Relaxed structures: Pb4ZnTe5

In Pb4ZnTe5, every Zn atom was replaced by Cd or Hg. Each began in the structure of Pb4ZnTe5, and the atoms and the lattice relaxed within its symmetry.

Pb4ZnTe5 (C2/m), unstable to distortion according to a learned potential, relaxed in PBEsol (VASP):
{"group": "C2/m", "cell": {"a": 14.774, "b": 4.434, "c": 10.939, "beta": 119.83}, "sites": [["Pb", "4i", 0.1075, 0.5, 0.4046], ["Pb", "4i", 0.1951, 0, 0.81], ["Te", "2c", 0, 0, 0.5], ["Te", "4i", 0.0822, 0.5, 0.908], ["Te", "4i", 0.1887, 0, 0.2711], ["Zn", "2a", 0, 0, 0]]}

Pb4ZnTe5 (C2/m), unstable to distortion according to a learned potential, relaxed in r2SCAN (VASP):
{"group": "C2/m", "cell": {"a": 15.012, "b": 4.562, "c": 11.181, "beta": 120.73}, "sites": [["Pb", "4i", 0.1023, 0.5, 0.3954], ["Pb", "4i", 0.1949, 0, 0.8081], ["Te", "2c", 0, 0, 0.5], ["Te", "4i", 0.0885, 0.5, 0.9008], ["Te", "4i", 0.1758, 0, 0.2568], ["Zn", "2a", 0, 0, 0]]}

Pb4CdTe5 (C2/m), relaxed in PBEsol (VASP):
{"group": "C2/m", "cell": {"a": 14.885, "b": 4.496, "c": 10.991, "beta": 119.25}, "sites": [["Cd", "2a", 0, 0, 0], ["Pb", "4i", 0.1041, 0.5, 0.4025], ["Pb", "4i", 0.1972, 0, 0.8053], ["Te", "2c", 0, 0, 0.5], ["Te", "4i", 0.0895, 0.5, 0.9064], ["Te", "4i", 0.1964, 0, 0.287]]}

Pb4CdTe5 (C2/m), relaxed in r2SCAN (VASP):
{"group": "C2/m", "cell": {"a": 15.108, "b": 4.555, "c": 11.156, "beta": 119.31}, "sites": [["Cd", "2a", 0, 0, 0], ["Pb", "4i", 0.1027, 0.5, 0.4007], ["Pb", "4i", 0.1981, 0, 0.8045], ["Te", "2c", 0, 0, 0.5], ["Te", "4i", 0.0902, 0.5, 0.9063], ["Te", "4i", 0.1965, 0, 0.2879]]}

Pb4HgTe5 (C2/m), unstable to distortion according to a learned potential, relaxed in PBEsol (VASP):
{"group": "C2/m", "cell": {"a": 14.875, "b": 4.497, "c": 10.94, "beta": 118.45}, "sites": [["Hg", "2a", 0, 0, 0], ["Pb", "4i", 0.1042, 0.5, 0.402], ["Pb", "4i", 0.1967, 0, 0.8046], ["Te", "2c", 0, 0, 0.5], ["Te", "4i", 0.091, 0.5, 0.9088], ["Te", "4i", 0.2024, 0, 0.2946]]}

Pb4HgTe5 (C2/m), unstable to distortion according to a learned potential, relaxed in r2SCAN (VASP):
{"group": "C2/m", "cell": {"a": 15.128, "b": 4.544, "c": 11.117, "beta": 118.12}, "sites": [["Hg", "2a", 0, 0, 0], ["Pb", "4i", 0.1036, 0.5, 0.4017], ["Pb", "4i", 0.1975, 0, 0.8035], ["Te", "2c", 0, 0, 0.5], ["Te", "4i", 0.092, 0.5, 0.9113], ["Te", "4i", 0.2064, 0, 0.3005]]}

Pb4CdTe5 (C2/m), held on the lattice of Pb4ZnTe5, relaxed in HSE06 (VASP):
{"group": "C2/m", "cell": {"a": 14.977, "b": 4.554, "c": 11.159, "beta": 120.71}, "sites": [["Cd", "2a", 0, 0, 0], ["Pb", "4i", 0.1028, 0.5, 0.4009], ["Pb", "4i", 0.1978, 0, 0.8053], ["Te", "2c", 0, 0, 0.5], ["Te", "4i", 0.0911, 0.5, 0.9024], ["Te", "4i", 0.1918, 0, 0.2824]]}

Pb4CdTe5 (C2/m), held on the lattice of Pb4ZnTe5, relaxed in PBEsol (VASP):
{"group": "C2/m", "cell": {"a": 14.773, "b": 4.435, "c": 10.937, "beta": 119.84}, "sites": [["Cd", "2a", 0, 0, 0], ["Pb", "4i", 0.1048, 0.5, 0.4034], ["Pb", "4i", 0.1968, 0, 0.8059], ["Te", "2c", 0, 0, 0.5], ["Te", "4i", 0.0893, 0.5, 0.9053], ["Te", "4i", 0.1954, 0, 0.2854]]}

Pb4CdTe5 (C2/m), held on the lattice of Pb4ZnTe5, relaxed in r2SCAN (VASP):
{"group": "C2/m", "cell": {"a": 15.016, "b": 4.563, "c": 11.183, "beta": 120.74}, "sites": [["Cd", "2a", 0, 0, 0], ["Pb", "4i", 0.1031, 0.5, 0.4012], ["Pb", "4i", 0.1976, 0, 0.8054], ["Te", "2c", 0, 0, 0.5], ["Te", "4i", 0.0911, 0.5, 0.9027], ["Te", "4i", 0.192, 0, 0.2825]]}
